Relaxed structures: Ti6Al2O

One point defect at a time was put into Ti6Al2O: O vacancy; Al vacancy; Ti vacancy. The perfect cell has 36 atoms. Its lattice was held, and the atoms relaxed.

Ti6Al2O (Fm-3m), relaxed in r2SCAN+D3(BJ)-ATM:
{"group": "Fm-3m", "cell": {"a": 8.112}, "sites": [["Al", "8c", 0.25, 0.25, 0.25], ["O", "4a", 0, 0, 0], ["Ti", "24e", 0, 0, 0.2593]]}

A neutral O vacancy in Ti6Al2O (Fm-3m), 36-atom cell, relaxed in r2SCAN:
{"group": "Pm-3m", "cell": {"a": 8.142}, "sites": [["Al", "8g", 0.2497, 0.2497, 0.2497], ["O", "3c", 0, 0.5, 0.5], ["Ti", "6e", 0, 0, 0.2549], ["Ti", "6f", 0.2586, 0.5, 0.5], ["Ti", "12h", 0, 0.2401, 0.5]]}

A neutral O vacancy in Ti6Al2O (Fm-3m), 36-atom cell, relaxed in PBEsol:
{"group": "Pm-3m", "cell": {"a": 8.083}, "sites": [["Al", "8g", 0.2499, 0.2499, 0.2499], ["O", "3c", 0, 0.5, 0.5], ["Ti", "6e", 0, 0, 0.2537], ["Ti", "6f", 0.2578, 0.5, 0.5], ["Ti", "12h", 0, 0.2408, 0.5]]}

A neutral O vacancy in Ti6Al2O (Fm-3m), 36-atom cell, relaxed in r2SCAN+D3(BJ)-ATM:
{"group": "Pm-3m", "cell": {"a": 8.112}, "sites": [["Al", "8g", 0.2497, 0.2497, 0.2497], ["O", "3c", 0, 0.5, 0.5], ["Ti", "6e", 0, 0, 0.2546], ["Ti", "6f", 0.2586, 0.5, 0.5], ["Ti", "12h", 0, 0.24, 0.5]]}

A neutral Al vacancy in Ti6Al2O (Fm-3m), 36-atom cell, spin-polarized, relaxed in r2SCAN:
{"group": "P-43m", "cell": {"a": 8.142}, "sites": [["Al", "1a", 0, 0, 0], ["Al", "3c", 0, 0.5, 0.5], ["Al", "3d", 0, 0, 0.5], ["O", "4e", 0.2539, 0.2539, 0.7461], ["Ti", "12i", 0.0075, 0.2488, 0.2488], ["Ti", "12i", 0.2466, 0.2466, 0.4903]]}

A neutral Al vacancy in Ti6Al2O (Fm-3m), 36-atom cell, spin-polarized, relaxed in PBEsol:
{"group": "P-43m", "cell": {"a": 8.083}, "sites": [["Al", "1a", 0, 0, 0], ["Al", "3c", 0, 0.5, 0.5], ["Al", "3d", 0, 0, 0.5], ["O", "4e", 0.2529, 0.2529, 0.7471], ["Ti", "12i", 0.0072, 0.2491, 0.2491], ["Ti", "12i", 0.2475, 0.2475, 0.4914]]}

A neutral Al vacancy in Ti6Al2O (Fm-3m), 36-atom cell, spin-polarized, relaxed in r2SCAN+D3(BJ)-ATM:
{"group": "P-43m", "cell": {"a": 8.112}, "sites": [["Al", "1a", 0, 0, 0], ["Al", "3c", 0, 0.5, 0.5], ["Al", "3d", 0, 0, 0.5], ["O", "4e", 0.2537, 0.2537, 0.7463], ["Ti", "12i", 0.0076, 0.2488, 0.2488], ["Ti", "12i", 0.247, 0.247, 0.4903]]}

A neutral Ti vacancy in Ti6Al2O (Fm-3m), 36-atom cell, relaxed in r2SCAN:
{"group": "P4mm", "cell": {"a": 8.142, "c": 8.142}, "sites": [["Al", "4d", 0.2484, 0.2484, 0.2503], ["Al", "4d", 0.2508, 0.2508, 0.7493], ["O", "1a", 0, 0, 0.9998], ["O", "1b", 0.5, 0.5, 0.9904], ["O", "2c", 0, 0.5, 0.5002], ["Ti", "1a", 0, 0, 0.2552], ["Ti", "1a", 0, 0, 0.7438], ["Ti", "1b", 0.5, 0.5, 0.733], ["Ti", "2c", 0, 0.5, 0.2411], ["Ti", "2c", 0, 0.5, 0.7614], ["Ti", "4e", 0, 0.2406, 0.4995], ["Ti", "4e", 0, 0.2608, 0.0015], ["Ti", "4f", 0.2472, 0.5, 0.0061], ["Ti", "4f", 0.257, 0.5, 0.4968]]}

A neutral Ti vacancy in Ti6Al2O (Fm-3m), 36-atom cell, relaxed in PBEsol:
{"group": "P4mm", "cell": {"a": 8.083, "c": 8.083}, "sites": [["Al", "4d", 0.2488, 0.2488, 0.25], ["Al", "4d", 0.251, 0.251, 0.7495], ["O", "1a", 0, 0, 0.9995], ["O", "1b", 0.5, 0.5, 0.9944], ["O", "2c", 0, 0.5, 0.4998], ["Ti", "1a", 0, 0, 0.2547], ["Ti", "1a", 0, 0, 0.7442], ["Ti", "1b", 0.5, 0.5, 0.7353], ["Ti", "2c", 0, 0.5, 0.2416], ["Ti", "2c", 0, 0.5, 0.76], ["Ti", "4e", 0, 0.2414, 0.499], ["Ti", "4e", 0, 0.2602, 0.0013], ["Ti", "4f", 0.2476, 0.5, 0.0058], ["Ti", "4f", 0.2575, 0.5, 0.497]]}

A neutral Ti vacancy in Ti6Al2O (Fm-3m), 36-atom cell, relaxed in r2SCAN+D3(BJ)-ATM:
{"group": "P4mm", "cell": {"a": 8.112, "c": 8.112}, "sites": [["Al", "4d", 0.2485, 0.2485, 0.2502], ["Al", "4d", 0.2509, 0.2509, 0.7494], ["O", "1a", 0, 0, 0.9998], ["O", "1b", 0.5, 0.5, 0.9913], ["O", "2c", 0, 0.5, 0.5003], ["Ti", "1a", 0, 0, 0.2553], ["Ti", "1a", 0, 0, 0.7437], ["Ti", "1b", 0.5, 0.5, 0.7333], ["Ti", "2c", 0, 0.5, 0.2411], ["Ti", "2c", 0, 0.5, 0.7615], ["Ti", "4e", 0, 0.2407, 0.4994], ["Ti", "4e", 0, 0.2608, 0.0014], ["Ti", "4f", 0.2472, 0.5, 0.0065], ["Ti", "4f", 0.2576, 0.5, 0.4962]]}
